MgSnGe4O6 (Pmm2)

MgSnGe4O6 was built from MgSn5O6 (Pmm2; itself made from SnO by substitution) by replacing 80% of the Sn by Ge in an ordered pattern.

We optimised the atoms and lattice with plane-wave r2SCAN+rVV10 in our DFT code, keeping the symmetry. We then ran the hybrid HSEsol (our DFT code) on the result. For comparison we relaxed it with rVV10 (our DFT code).

Computing times, on virtual CPUs of a shared Intel Xeon (Granite Rapids) server
Method | k-points | One run
r2SCAN+rVV10 (our DFT code) | 7×2×5 | 2.5 min on 1 CPU
r2SCAN+rVV10 (VASP) | 7×2×5 | not given
rVV10 (our DFT code) | 7×2×5 | 92 s on 1 CPU
r2SCAN (our DFT code) | 7×2×5 | 65 s on 1 CPU
HSEsol (our DFT code) | 4×1×3 | 64 s on 2 CPUs
One run is the wall time to compute the 12-atom cell from scratch, at fixed geometry with those k-points, plus any analysis of its bands, orbitals and charges, which differs between methods.

A machine-learned potential finds that this structure, once disturbed, distorts and gains at least 26 meV per atom.

Band gap (eV): r2SCAN+rVV10 gives 0.58, HSEsol gives 0.96, rVV10 gives 0.89
Formation energy (eV/atom): r2SCAN+rVV10 gives −1.412, rVV10 gives −1.460
Volume per atom (Å³): r2SCAN+rVV10 gives 14.86, rVV10 gives 16.11
Harmonic-mean electron mass (m_e): r2SCAN+rVV10 gives 0.422, rVV10 gives 0.460
Harmonic-mean hole mass (m_e): r2SCAN+rVV10 gives 0.81, rVV10 gives 1.09

In r2SCAN+rVV10 the gap is indirect; the valence edge is mainly O p and Ge s.

At 0 K, rVV10 finds it unstable, with imaginary vibration at the zone centre (down to 122i cm⁻¹).

The crystal is orthorhombic (Pmm2). Its primitive cell in extended XYZ format, in Å:
12
Lattice="3.9544 0 0 0 9.8326 0 0 0 4.5876" pbc="T T T"
O 1.977 1.715 0.16
O 0 0 4.464
O 1.977 4.916 0.328
O 0 3.19 4.439
O 1.977 8.118 0.16
O 0 6.643 4.439
Mg 0 4.916 0.802
Sn 1.977 0 3.357
Ge 0 1.643 0.997
Ge 1.977 3.321 3.69
Ge 1.977 6.512 3.69
Ge 0 8.189 0.997